Relaxed structures: Ga2PSb

In Ga2PSb, a fraction x of the Sb atoms was replaced by As. Every composition used one cell of 12 atoms with 3 of these sites, and the atoms and the lattice relaxed.

Ga2PSb (C2), relaxed in PBE:
{"group": "C2", "cell": {"a": 5.853, "b": 5.84, "c": 5.894, "beta": 90.06}, "sites": [["Ga", "4c", 0.2499, 0.2499, 0.2765], ["P", "2b", 0, 0, 0.5], ["Sb", "2a", 0, 0.5002, 0]]}

Ga2PSb (C2), relaxed in r2SCAN:
{"group": "C2", "cell": {"a": 5.784, "b": 5.777, "c": 5.816, "beta": 90.04}, "sites": [["Ga", "4c", 0.25, 0.2499, 0.2759], ["P", "2b", 0, 0, 0.5], ["Sb", "2a", 0, 0.5001, 0]]}

Ga6P3SbAs2 (C2), relaxed in r2SCAN:
{"group": "C2", "cell": {"a": 12.609, "b": 5.627, "c": 7.98, "beta": 108.53}, "sites": [["As", "4c", 0.168, 0.9992, 0.3376], ["Ga", "4c", 0.0021, 0.239, 0.7363], ["Ga", "4c", 0.1649, 0.7463, 0.5851], ["Ga", "4c", 0.177, 0.765, 0.0847], ["P", "2b", 0, 0.4987, 0.5], ["P", "4c", 0.1669, 0.0006, 0.8291], ["Sb", "2a", 0, 0.5012, 0]]}

Ga2PAs (C2), relaxed in PBE:
{"group": "C2", "cell": {"a": 5.623, "b": 5.616, "c": 5.63, "beta": 90.04}, "sites": [["As", "2a", 0, 0.5001, 0], ["Ga", "4c", 0.25, 0.7499, 0.741], ["P", "2b", 0, 0.0001, 0.5]]}

Ga2PAs (C2), relaxed in r2SCAN:
{"group": "C2", "cell": {"a": 5.557, "b": 5.552, "c": 5.563, "beta": 90.03}, "sites": [["As", "2a", 0, 0.5, 0], ["Ga", "4c", 0.25, 0.75, 0.7415], ["P", "2b", 0, 0, 0.5]]}
